Tetragonal Li6O2ClI from first principles

This crystal was modelled from K6O2BrI (P4/mmm; itself made from K3OI by substitution) by replacing K by Na, then replacing Br by Cl, then replacing Na by Li.

How was it computed?
The geometry is from PBE (VASP, 520 eV cutoff) under symmetry constraints. Single-point runs followed with r2SCAN (VASP). Values from the machine-learned potential MACE-MPA-0 follow a separate relaxation.

Computing times, on virtual CPUs of a shared server
Method | k-points | One run
PBE (VASP) | 6×6×3 | 2.2 min on 1 CPU
r2SCAN (VASP) | 6×6×3 | 3.7 min on 1 CPU
MACE-MPA-0 | n/a | 3.7 s on 1 CPU
One run is the wall time to compute the 10-atom cell from scratch, at fixed geometry with those k-points, plus any analysis of its bands, orbitals and charges, which differs between methods.

Spin-orbit coupling is left out of the properties listed below, though the crystal holds I. The formation energy's elemental references include the I2 molecule.

Where are the atoms?
Tetragonal, P4/mmm (No. 123), with a = 4.023 Å, c = 8.079 Å
O 2g (0, 0, 0.236)
Li 1a (0, 0, 0), 4i (0, 1/2, 0.232), 1b (0, 0, 1/2)
Cl 1c (1/2, 1/2, 0)
I 1d (1/2, 1/2, 1/2)

What is known of its stability?
At 0 K, MACE-MPA-0 finds no imaginary vibration in a supercell of 40 atoms.

What does the calculation predict?
Property | Method and value
Band gap (eV) | PBE gives 4.31, r2SCAN gives 5.01
Formation energy (eV/atom) | PBE gives −1.688, MACE-MPA-0 gives −1.717
Volume per atom (Å³) | PBE gives 13.08, MACE-MPA-0 gives 13.40
Bulk modulus (GPa) | MACE-MPA-0 gives 44
Harmonic-mean hole mass (m_e) | PBE gives 1.10

In PBE the gap is direct; the valence edge is mainly O p.